Relaxed structures: YOCl

Films of YOCl with (101) faces were cut to different thicknesses. Each has the bulk's composition, and bare surfaces. The in-plane lattice was held at the bulk's, and all atoms relaxed.

The (101) surface of YOCl (P4/nmm), 6.6 Å film, relaxed in LDA (VASP):
12
Lattice="7.5297 0 0 0 3.8275 0 0 0 19.0712" pbc="T T F"
Cl 1.158 0 6.027
O 4.079 0 6.536
Y 3.008 1.914 6.56
Y 5.09 0 8.418
Cl 6.938 1.914 8.427
O 3.806 1.914 8.539
O 4.444 0 10.533
Cl 1.312 0 10.644
Y 3.16 1.914 10.653
Y 5.242 0 12.511
O 4.171 1.914 12.536
Cl 7.092 1.914 13.044

The (101) surface of YOCl (P4/nmm), 9.9 Å film, relaxed in LDA (VASP):
18
Lattice="7.5297 0 0 0 3.8275 0 0 0 22.3674" pbc="T T F"
Cl 2.836 0 5.537
Y 4.56 1.914 6.44
O 5.462 0 6.916
Cl 0.116 1.914 8.468
O 4.289 1.914 8.524
Y 5.455 0 9.056
Y 2.516 1.914 9.923
O 3.513 0 10.243
Cl 0.633 0 11.081
Cl 5.671 1.914 11.287
O 2.792 1.914 12.125
Y 3.788 0 12.445
Y 0.849 1.914 13.312
O 2.015 0 13.843
Cl 6.189 0 13.9
O 0.843 1.914 15.451
Y 1.745 0 15.928
Cl 3.469 1.914 16.83

The (101) surface of YOCl (P4/nmm), 13.2 Å film, relaxed in LDA (VASP):
24
Lattice="7.5297 0 0 0 3.8275 0 0 0 25.6635" pbc="T T F"
Cl 2.917 0 5.693
Y 4.694 1.914 6.518
O 5.564 0 6.996
Cl 0.163 1.914 8.387
O 4.425 1.914 8.604
Y 5.539 0 9.143
Y 2.544 1.914 9.848
O 3.529 0 10.252
Cl 0.494 0 10.914
Cl 5.626 1.914 11.549
O 2.63 1.914 12.001
Y 3.626 0 12.514
Y 0.733 1.914 13.149
O 1.729 0 13.662
Cl 6.263 0 14.114
Cl 3.865 1.914 14.749
O 0.83 1.914 15.411
Y 1.815 0 15.815
Y 6.35 1.914 16.52
O 7.464 0 17.06
Cl 4.196 0 17.277
O 6.325 1.914 18.668
Y 7.195 0 19.146
Cl 1.442 1.914 19.971
